Relaxed structures: ScHfGe4

In ScHfGe4, a fraction x of the Sc atoms was replaced by Lu. Every composition used one cell of 12 atoms with 2 of these sites, and the atoms and the lattice relaxed.

ScHfGe4 (Pm), relaxed in r2SCAN (our DFT code):
{"group": "Pm", "cell": {"a": 3.814, "b": 3.751, "c": 7.809, "beta": 104.13}, "sites": [["Ge", "1a", 0.3371, 0, 0.6743], ["Ge", "1a", 0.6447, 0, 0.2895], ["Ge", "1b", 0.1463, 0.5, 0.2926], ["Ge", "1b", 0.4507, 0.5, 0.9012], ["Hf", "1b", 0.789, 0.5, 0.5781], ["Sc", "1a", 0.9996, 0, 0.9991]]}

ScHfGe4 (Pm), relaxed in PBEsol (our DFT code):
{"group": "Pm", "cell": {"a": 3.801, "b": 3.749, "c": 7.626, "beta": 104.42}, "sites": [["Ge", "1a", 0.3354, 0, 0.6709], ["Ge", "1a", 0.6447, 0, 0.2889], ["Ge", "1b", 0.145, 0.5, 0.2902], ["Ge", "1b", 0.4544, 0.5, 0.9088], ["Hf", "1b", 0.7906, 0.5, 0.5812], ["Sc", "1a", 0.9973, 0, 0.9947]]}

ScHfGe4 (Pm), relaxed in BEEF-vdW (VASP):
{"group": "Pm", "cell": {"a": 3.863, "b": 3.802, "c": 7.754, "beta": 104.41}, "sites": [["Ge", "1a", 0.3351, 0, 0.6697], ["Ge", "1a", 0.6443, 0, 0.2894], ["Ge", "1b", 0.1451, 0.5, 0.2915], ["Ge", "1b", 0.4541, 0.5, 0.9073], ["Hf", "1b", 0.7909, 0.5, 0.5815], ["Sc", "1a", 0.998, 0, 0.9954]]}

ScHfGe4 (Pm), relaxed in optB86b-vdW (VASP):
{"group": "Pm", "cell": {"a": 3.848, "b": 3.795, "c": 7.712, "beta": 104.43}, "sites": [["Ge", "1a", 0.3344, 0, 0.6688], ["Ge", "1a", 0.6446, 0, 0.2889], ["Ge", "1b", 0.1453, 0.5, 0.2908], ["Ge", "1b", 0.4551, 0.5, 0.9103], ["Hf", "1b", 0.7906, 0.5, 0.5813], ["Sc", "1a", 0.9974, 0, 0.9948]]}

ScHfGe4 (Pm), relaxed in r2SCAN+SOC (our DFT code):
{"group": "Pm", "cell": {"a": 3.812, "b": 3.751, "c": 7.805, "beta": 104.13}, "sites": [["Ge", "1a", 0.337, 0, 0.6741], ["Ge", "1a", 0.6448, 0, 0.2896], ["Ge", "1b", 0.1463, 0.5, 0.2927], ["Ge", "1b", 0.4506, 0.5, 0.9012], ["Hf", "1b", 0.789, 0.5, 0.5781], ["Sc", "1a", 0.9996, 0, 0.9991]]}

ScHfGe4 (Pm), relaxed in HSE06 (our DFT code):
{"group": "Pm", "cell": {"a": 3.824, "b": 3.755, "c": 7.761, "beta": 104.26}, "sites": [["Ge", "1a", 0.3366, 0, 0.6734], ["Ge", "1a", 0.6445, 0, 0.2889], ["Ge", "1b", 0.1459, 0.5, 0.2918], ["Ge", "1b", 0.4523, 0.5, 0.9044], ["Hf", "1b", 0.7894, 0.5, 0.5791], ["Sc", "1a", 0.9987, 0, 0.9973]]}

ScHfGe4 (Pm), relaxed in HSE12s (our DFT code):
{"group": "Pm", "cell": {"a": 3.825, "b": 3.753, "c": 7.767, "beta": 104.25}, "sites": [["Ge", "1a", 0.3368, 0, 0.6737], ["Ge", "1a", 0.6445, 0, 0.289], ["Ge", "1b", 0.146, 0.5, 0.2921], ["Ge", "1b", 0.4519, 0.5, 0.9036], ["Hf", "1b", 0.7894, 0.5, 0.579], ["Sc", "1a", 0.9988, 0, 0.9975]]}

ScHfGe4 (Pm), relaxed in optB88-vdW (CP2K):
{"group": "Pm", "cell": {"a": 3.886, "b": 3.824, "c": 7.848, "beta": 104.31}, "sites": [["Ge", "1a", 0.3347, 0, 0.6697], ["Ge", "1a", 0.6446, 0, 0.2887], ["Ge", "1b", 0.1457, 0.5, 0.2911], ["Ge", "1b", 0.4547, 0.5, 0.9094], ["Hf", "1b", 0.7895, 0.5, 0.5792], ["Sc", "1a", 0.9982, 0, 0.9967]]}

LuScHf2Ge8 (Cm), relaxed in PBEsol (our DFT code):
{"group": "Cm", "cell": {"a": 7.649, "b": 7.527, "c": 7.703, "beta": 104.36}, "sites": [["Ge", "2a", 0.1664, 0.5, 0.6687], ["Ge", "2a", 0.1675, 0, 0.6673], ["Ge", "2a", 0.3215, 0.5, 0.2923], ["Ge", "2a", 0.3248, 0, 0.2923], ["Ge", "4b", 0.0734, 0.2518, 0.294], ["Ge", "4b", 0.2257, 0.2497, 0.9026], ["Hf", "4b", 0.3953, 0.2502, 0.5815], ["Lu", "2a", 0.499, 0.5, 0.996], ["Sc", "2a", 0.4992, 0, 0.9967]]}

LuScHf2Ge8 (Cm), relaxed in BEEF-vdW (VASP):
{"group": "Cm", "cell": {"a": 7.782, "b": 7.638, "c": 7.843, "beta": 104.35}, "sites": [["Ge", "2a", 0.1659, 0.5, 0.6671], ["Ge", "2a", 0.1673, 0, 0.6658], ["Ge", "2a", 0.3212, 0.5, 0.2932], ["Ge", "2a", 0.3253, 0, 0.2934], ["Ge", "4b", 0.0737, 0.2521, 0.2958], ["Ge", "4b", 0.2253, 0.2497, 0.9003], ["Hf", "4b", 0.3954, 0.2503, 0.5817], ["Lu", "2a", 0.4994, 0.5, 0.9968], ["Sc", "2a", 0.4995, 0, 0.9977]]}

LuScHf2Ge8 (Cm), relaxed in optB86b-vdW (VASP):
{"group": "Cm", "cell": {"a": 7.746, "b": 7.621, "c": 7.786, "beta": 104.39}, "sites": [["Ge", "2a", 0.1658, 0.5, 0.6665], ["Ge", "2a", 0.167, 0, 0.665], ["Ge", "2a", 0.3215, 0.5, 0.2923], ["Ge", "2a", 0.3248, 0, 0.2924], ["Ge", "4b", 0.0735, 0.2517, 0.2945], ["Ge", "4b", 0.2261, 0.2497, 0.9042], ["Hf", "4b", 0.3954, 0.2502, 0.5816], ["Lu", "2a", 0.499, 0.5, 0.996], ["Sc", "2a", 0.4993, 0, 0.9969]]}

LuScHf2Ge8 (Cm), relaxed in r2SCAN+SOC (our DFT code):
{"group": "Cm", "cell": {"a": 7.665, "b": 7.53, "c": 7.888, "beta": 104.05}, "sites": [["Ge", "2a", 0.1673, 0.5, 0.6719], ["Ge", "2a", 0.1682, 0, 0.6706], ["Ge", "2a", 0.3215, 0.5, 0.2929], ["Ge", "2a", 0.3249, 0, 0.2931], ["Ge", "4b", 0.0741, 0.2517, 0.2965], ["Ge", "4b", 0.2238, 0.2497, 0.8948], ["Hf", "4b", 0.3945, 0.2502, 0.5783], ["Lu", "2a", 0.0001, 0, 0.0003], ["Sc", "2a", 0.0005, 0.5, 0.0017]]}

LuScHf2Ge8 (Cm), relaxed in HSE06 (our DFT code):
{"group": "Cm", "cell": {"a": 7.696, "b": 7.542, "c": 7.868, "beta": 104.15}, "sites": [["Ge", "2a", 0.1669, 0.5, 0.6706], ["Ge", "2a", 0.1679, 0, 0.6692], ["Ge", "2a", 0.3211, 0.5, 0.2929], ["Ge", "2a", 0.3253, 0, 0.2932], ["Ge", "4b", 0.0742, 0.252, 0.2967], ["Ge", "4b", 0.2241, 0.2496, 0.896], ["Hf", "4b", 0.3948, 0.2502, 0.5793], ["Lu", "2a", 0.4998, 0.5, 0.9993], ["Sc", "2a", 0.0002, 0.5, 0.0004]]}

LuScHf2Ge8 (Cm), relaxed in HSE12s (our DFT code):
{"group": "Cm", "cell": {"a": 7.699, "b": 7.54, "c": 7.883, "beta": 104.12}, "sites": [["Ge", "2a", 0.167, 0.5, 0.6709], ["Ge", "2a", 0.1679, 0, 0.6694], ["Ge", "2a", 0.3211, 0.5, 0.2931], ["Ge", "2a", 0.3255, 0, 0.2934], ["Ge", "4b", 0.0743, 0.2521, 0.2972], ["Ge", "4b", 0.2238, 0.2496, 0.8946], ["Hf", "4b", 0.3947, 0.2501, 0.5792], ["Lu", "2a", 0.4999, 0.5, 0.9998], ["Sc", "2a", 0.0003, 0.5, 0.001]]}

LuScHf2Ge8 (Cm), relaxed in optB88-vdW (CP2K):
{"group": "Cm", "cell": {"a": 7.827, "b": 7.681, "c": 7.919, "beta": 104.29}, "sites": [["Ge", "2a", 0.1658, 0.5, 0.6674], ["Ge", "2a", 0.1671, 0, 0.6661], ["Ge", "2a", 0.321, 0.5, 0.2918], ["Ge", "2a", 0.3247, 0, 0.2921], ["Ge", "4b", 0.0735, 0.2517, 0.2949], ["Ge", "4b", 0.2263, 0.2499, 0.9037], ["Hf", "4b", 0.3947, 0.2503, 0.5796], ["Lu", "2a", 0.5, 0.5, 0.9968], ["Sc", "2a", 0.4999, 0, 0.9991]]}

LuHfGe4 (Pm), relaxed in r2SCAN (our DFT code):
{"group": "Pm", "cell": {"a": 3.851, "b": 3.777, "c": 7.989, "beta": 103.94}, "sites": [["Ge", "1a", 0.3344, 0, 0.6689], ["Ge", "1a", 0.6481, 0, 0.2963], ["Ge", "1b", 0.1503, 0.5, 0.3004], ["Ge", "1b", 0.4441, 0.5, 0.888], ["Hf", "1b", 0.789, 0.5, 0.5781], ["Lu", "1a", 0.0016, 0, 0.0031]]}

LuHfGe4 (Pm), relaxed in PBEsol (our DFT code):
{"group": "Pm", "cell": {"a": 3.845, "b": 3.776, "c": 7.783, "beta": 104.29}, "sites": [["Ge", "1a", 0.3326, 0, 0.6653], ["Ge", "1a", 0.6479, 0, 0.2957], ["Ge", "1b", 0.1488, 0.5, 0.2977], ["Ge", "1b", 0.4482, 0.5, 0.8963], ["Hf", "1b", 0.7908, 0.5, 0.5818], ["Lu", "1a", 0.9991, 0, 0.998]]}

LuHfGe4 (Pm), relaxed in BEEF-vdW (VASP):
{"group": "Pm", "cell": {"a": 3.914, "b": 3.833, "c": 7.934, "beta": 104.26}, "sites": [["Ge", "1a", 0.3315, 0, 0.6635], ["Ge", "1a", 0.6485, 0, 0.297], ["Ge", "1b", 0.1501, 0.5, 0.3], ["Ge", "1b", 0.447, 0.5, 0.8936], ["Hf", "1b", 0.7907, 0.5, 0.5818], ["Lu", "1a", 0.9996, 0, 0.9989]]}

LuHfGe4 (Pm), relaxed in optB88-vdW (CP2K):
{"group": "Pm", "cell": {"a": 3.937, "b": 3.854, "c": 7.999, "beta": 104.24}, "sites": [["Ge", "1a", 0.3318, 0, 0.6641], ["Ge", "1a", 0.6476, 0, 0.2952], ["Ge", "1b", 0.1493, 0.5, 0.2986], ["Ge", "1b", 0.4491, 0.5, 0.8976], ["Hf", "1b", 0.7896, 0.5, 0.5798], ["Lu", "1a", 0.0001, 0, 0.9995]]}
